Relaxed structures: Mg2Co3Ga

One point defect at a time was put into Mg2Co3Ga: Co vacancy; Ga-on-Co antisite; Mg-on-Ga antisite. The perfect cell has 24 atoms. Its lattice was held, and the atoms relaxed.

A neutral Co vacancy in Mg2Co3Ga (R-3m), 24-atom cell, spin-polarized, relaxed in r2SCAN:
{"group": "C2/m", "cell": {"a": 9.834, "b": 9.793, "c": 6.939, "beta": 90.34}, "sites": [["Co", "2a", 0, 0, 0], ["Co", "4f", 0.25, 0.25, 0.5], ["Co", "8j", 0.1263, 0.1253, 0.2467], ["Co", "8j", 0.1309, 0.3779, 0.2573], ["Ga", "4h", 0, 0.2511, 0.5], ["Ga", "4i", 0.2431, 0.5, 0.0017], ["Mg", "4i", 0.1274, 0, 0.619], ["Mg", "4i", 0.1284, 0.5, 0.6185], ["Mg", "8j", 0.1224, 0.2479, 0.8799]]}

A neutral Co vacancy in Mg2Co3Ga (R-3m), 24-atom cell, spin-polarized, relaxed in PBEsol:
{"group": "C2/m", "cell": {"a": 9.692, "b": 9.724, "c": 6.864, "beta": 90.27}, "sites": [["Co", "2a", 0, 0, 0], ["Co", "4f", 0.25, 0.25, 0.5], ["Co", "8j", 0.1266, 0.1252, 0.7533], ["Co", "8j", 0.1304, 0.3781, 0.743], ["Ga", "4h", 0, 0.25, 0.5], ["Ga", "4i", 0.2427, 0.5, 0.9994], ["Mg", "4i", 0.1268, 0, 0.3804], ["Mg", "4i", 0.1286, 0.5, 0.3809], ["Mg", "8j", 0.1217, 0.2479, 0.1195]]}

A neutral Ga-on-Co antisite in Mg2Co3Ga (R-3m), 24-atom cell, spin-polarized, relaxed in r2SCAN:
{"group": "C2/m", "cell": {"a": 9.834, "b": 9.793, "c": 6.939, "beta": 90.34}, "sites": [["Co", "2a", 0, 0, 0], ["Co", "4f", 0.25, 0.25, 0.5], ["Co", "8j", 0.1255, 0.1252, 0.2486], ["Co", "8j", 0.128, 0.3758, 0.2533], ["Ga", "2b", 0, 0.5, 0], ["Ga", "4h", 0, 0.2504, 0.5], ["Ga", "4i", 0.2418, 0, 0.9924], ["Mg", "4i", 0.1278, 0, 0.6173], ["Mg", "4i", 0.131, 0.5, 0.6162], ["Mg", "8j", 0.1221, 0.2472, 0.8774]]}

A neutral Ga-on-Co antisite in Mg2Co3Ga (R-3m), 24-atom cell, spin-polarized, relaxed in PBEsol:
{"group": "C2/m", "cell": {"a": 9.692, "b": 9.724, "c": 6.864, "beta": 90.27}, "sites": [["Co", "2a", 0, 0, 0], ["Co", "4f", 0.25, 0.25, 0.5], ["Co", "8j", 0.1262, 0.1256, 0.75], ["Co", "8j", 0.1269, 0.3752, 0.7492], ["Ga", "2b", 0, 0.5, 0], ["Ga", "4h", 0, 0.2511, 0.5], ["Ga", "4i", 0.2415, 0, 0.0058], ["Mg", "4i", 0.127, 0, 0.3816], ["Mg", "4i", 0.1317, 0.5, 0.3858], ["Mg", "8j", 0.1228, 0.2464, 0.1235]]}

A neutral Mg-on-Ga antisite in Mg2Co3Ga (R-3m), 24-atom cell, spin-polarized, relaxed in r2SCAN:
{"group": "R-3m", "cell": {"a": 9.793, "c": 12.069}, "sites": [["Co", "18g", 0, 0.2507, 0.5], ["Co", "18h", 0.0831, 0.1662, 0.1716], ["Ga", "9e", 0, 0.5, 0], ["Mg", "3a", 0, 0, 0], ["Mg", "6c", 0, 0, 0.3811], ["Mg", "18h", 0.0018, 0.5009, 0.3799]]}

A neutral Mg-on-Ga antisite in Mg2Co3Ga (R-3m), 24-atom cell, spin-polarized, relaxed in PBEsol:
{"group": "R-3m", "cell": {"a": 9.724, "c": 11.851}, "sites": [["Co", "18g", 0, 0.2511, 0.5], ["Co", "18h", 0.0829, 0.1658, 0.1719], ["Ga", "9e", 0, 0.5, 0], ["Mg", "3a", 0, 0, 0], ["Mg", "6c", 0, 0, 0.381], ["Mg", "18h", 0.0018, 0.5009, 0.3795]]}
